Orthorhombic Cd3MgS2Te2 from first principles

Cd3MgS2Te2 was derived from Cd3ZnS2Te2 (Pmm2; itself made from CdTe by substitution) by replacing Zn by Mg.

Structure relaxed by PBEsol in the program VASP. Also run on that structure: the hybrid HSE06 (VASP). Relaxed separately: the machine-learned potential PET-MAD-S 1.6.

Computing times, on virtual CPUs of a shared Intel Xeon server
Method | k-points | One run
PBEsol (VASP) | 6×6×2 | 99 s on 1 CPU
r2SCAN (VASP) | 6×6×2 | 4.4 min on 2 CPUs
LMBJ (VASP) | 6×6×2 | 4.1 min on 1 CPU
PBE0 (VASP) | 3×3×1 | 2 min on 1 CPU
HSE06 (VASP) | 3×3×1 | 1.9 min on 1 CPU
PET-MAD-S 1.6 | n/a | under 1 s on 1 CPU
One run is the wall time to compute the 8-atom cell from scratch, at fixed geometry with those k-points, plus any analysis of its bands, orbitals and charges, which differs between methods.

Spin-orbit coupling is left out of the properties listed below, though the crystal holds Te. The formation energy's elemental references include the S8 molecule.

The crystal is orthorhombic (Pmm2). Its primitive cell in POSCAR format:
Cd3MgS2Te2
1.0
4.3731 0 0
0 4.3764 0
0 0 12.0063
S Mg Cd Te
2 1 3 2
Direct
0.5 0 0.8845
0 0.5 0.1053
0.5 0.5 0.7861
0 0 0.9958
0.5 0.5 0.218
0 0 0.5039
0.5 0 0.3603
0 0.5 0.6462

Property | PBEsol | HSE06 | PET-MAD-S 1.6
Band gap (eV) | 0.79 | 1.77 | n/a
Formation energy (eV/atom) | −0.621 | n/a | −0.842
Volume per atom (Å³) | 28.72 | n/a | 29.36
Bulk modulus (GPa) | 49 | n/a | 47
Harmonic-mean electron mass (m_e) | 0.103 | n/a | n/a

In PBEsol the gap is direct; the valence edge is mainly Te p; the conduction edge is mainly Cd s, S s and Te s. PBE0 typically makes a semiconductor's gap 0.5 eV too wide. The hybrid PBE0 in the program VASP disagrees on the band gap, giving 2.44 eV. LMBJ in the program VASP disagrees on the harmonic-mean electron mass, giving 0.215 m_e.

At 0 K, PBEsol finds a vibration that is very soft or unstable, though r2SCAN in the program VASP finds no imaginary vibration at the zone centre.